Relaxed structures: FePdS2

Hydrostatic pressure was applied to FePdS2. The atoms and the lattice relaxed at each pressure.

FePdS2 (P-6m2), spin-polarized, relaxed in BEEF-vdW (VASP) (doubtful):
{"group": "P-6m2", "cell": {"a": 3.169, "c": 7.443}, "sites": [["Fe", "1b", 0, 0, 0.5], ["Pd", "1e", "2/3", "1/3", 0], ["S", "2i", "2/3", "1/3", 0.3108]]}

FePdS2 (P-6m2), spin-polarized, relaxed in HISS (our DFT code) (doubtful):
{"group": "P-6m2", "cell": {"a": 3.322, "c": 7.347}, "sites": [["Fe", "1b", 0, 0, 0.5], ["Pd", "1e", "2/3", "1/3", 0], ["S", "2i", "2/3", "1/3", 0.3092]]}

FePdS2 (P-6m2), at 4 GPa, spin-polarized, relaxed in PBEsol (VASP) (doubtful):
{"group": "P-6m2", "cell": {"a": 3.01, "c": 7.24}, "sites": [["Fe", "1b", 0, 0, 0.5], ["Pd", "1e", "2/3", "1/3", 0], ["S", "2i", "2/3", "1/3", 0.3104]]}

FePdS2 (P-6m2), at 4 GPa, spin-polarized, relaxed in LDA (our DFT code) (doubtful):
{"group": "P-6m2", "cell": {"a": 2.984, "c": 7.157}, "sites": [["Fe", "1b", 0, 0, 0.5], ["Pd", "1e", "2/3", "1/3", 0], ["S", "2i", "2/3", "1/3", 0.3118]]}

FePdS2 (P-6m2), at 4 GPa, spin-polarized, relaxed in r2SCAN (our DFT code) (doubtful):
{"group": "P-6m2", "cell": {"a": 3.1, "c": 7.355}, "sites": [["Fe", "1b", 0, 0, 0.5], ["Pd", "1e", "2/3", "1/3", 0], ["S", "2i", "2/3", "1/3", 0.307]]}

FePdS2 (P-6m2), at 4 GPa, spin-polarized, relaxed in HSE06 (our DFT code) (doubtful):
{"group": "P-6m2", "cell": {"a": 3.177, "c": 7.321}, "sites": [["Fe", "1b", 0, 0, 0.5], ["Pd", "1e", "2/3", "1/3", 0], ["S", "2i", "2/3", "1/3", 0.3074]]}

FePdS2 (P-6m2), at 4 GPa, spin-polarized, relaxed in HISS (our DFT code) (doubtful):
{"group": "P-6m2", "cell": {"a": 3.234, "c": 7.311}, "sites": [["Fe", "1b", 0, 0, 0.5], ["Pd", "1e", "2/3", "1/3", 0], ["S", "2i", "2/3", "1/3", 0.3084]]}

FePdS2 (P-6m2), at 8 GPa, spin-polarized, relaxed in PBEsol (VASP) (doubtful):
{"group": "P-6m2", "cell": {"a": 2.973, "c": 7.209}, "sites": [["Fe", "1b", 0, 0, 0.5], ["Pd", "1e", "2/3", "1/3", 0], ["S", "2i", "2/3", "1/3", 0.3099]]}

FePdS2 (P-6m2), at 8 GPa, spin-polarized, relaxed in LDA (our DFT code):
{"group": "P-6m2", "cell": {"a": 2.95, "c": 7.142}, "sites": [["Fe", "1b", 0, 0, 0.5], ["Pd", "1e", "2/3", "1/3", 0], ["S", "2i", "2/3", "1/3", 0.3106]]}

FePdS2 (P-6m2), at 8 GPa, spin-polarized, relaxed in r2SCAN (our DFT code) (doubtful):
{"group": "P-6m2", "cell": {"a": 3.047, "c": 7.339}, "sites": [["Fe", "1b", 0, 0, 0.5], ["Pd", "1e", "2/3", "1/3", 0], ["S", "2i", "2/3", "1/3", 0.3059]]}

FePdS2 (P-6m2), at 8 GPa, spin-polarized, relaxed in HSE06 (our DFT code) (doubtful):
{"group": "P-6m2", "cell": {"a": 3.102, "c": 7.314}, "sites": [["Fe", "1b", 0, 0, 0.5], ["Pd", "1e", "2/3", "1/3", 0], ["S", "2i", "2/3", "1/3", 0.3057]]}

FePdS2 (P-6m2), at 8 GPa, spin-polarized, relaxed in HISS (our DFT code) (doubtful):
{"group": "P-6m2", "cell": {"a": 3.156, "c": 7.296}, "sites": [["Fe", "1b", 0, 0, 0.5], ["Pd", "1e", "2/3", "1/3", 0], ["S", "2i", "2/3", "1/3", 0.307]]}

FePdS2 (P-6m2), at 16 GPa, spin-polarized, relaxed in PBEsol (VASP) (doubtful):
{"group": "P-6m2", "cell": {"a": 2.906, "c": 7.192}, "sites": [["Fe", "1b", 0, 0, 0.5], ["Pd", "1e", "2/3", "1/3", 0], ["S", "2i", "2/3", "1/3", 0.3073]]}

FePdS2 (P-6m2), at 16 GPa, spin-polarized, relaxed in LDA (our DFT code):
{"group": "P-6m2", "cell": {"a": 2.889, "c": 7.122}, "sites": [["Fe", "1b", 0, 0, 0.5], ["Pd", "1e", "2/3", "1/3", 0], ["S", "2i", "2/3", "1/3", 0.3084]]}

FePdS2 (P-6m2), at 16 GPa, spin-polarized, relaxed in BEEF-vdW (VASP) (doubtful):
{"group": "P-6m2", "cell": {"a": 2.962, "c": 7.342}, "sites": [["Fe", "1b", 0, 0, 0.5], ["Pd", "1e", "2/3", "1/3", 0], ["S", "2i", "2/3", "1/3", 0.3061]]}

FePdS2 (P-6m2), at 16 GPa, spin-polarized, relaxed in r2SCAN (our DFT code) (doubtful):
{"group": "P-6m2", "cell": {"a": 2.961, "c": 7.314}, "sites": [["Fe", "1b", 0, 0, 0.5], ["Pd", "1e", "2/3", "1/3", 0], ["S", "2i", "2/3", "1/3", 0.3039]]}

FePdS2 (P-6m2), at 16 GPa, spin-polarized, relaxed in HSE06 (our DFT code) (doubtful):
{"group": "P-6m2", "cell": {"a": 2.995, "c": 7.288}, "sites": [["Fe", "1b", 0, 0, 0.5], ["Pd", "1e", "2/3", "1/3", 0], ["S", "2i", "2/3", "1/3", 0.3035]]}

FePdS2 (P-6m2), at 16 GPa, spin-polarized, relaxed in HISS (our DFT code) (doubtful):
{"group": "P-6m2", "cell": {"a": 3.042, "c": 7.261}, "sites": [["Fe", "1b", 0, 0, 0.5], ["Pd", "1e", "2/3", "1/3", 0], ["S", "2i", "2/3", "1/3", 0.3047]]}
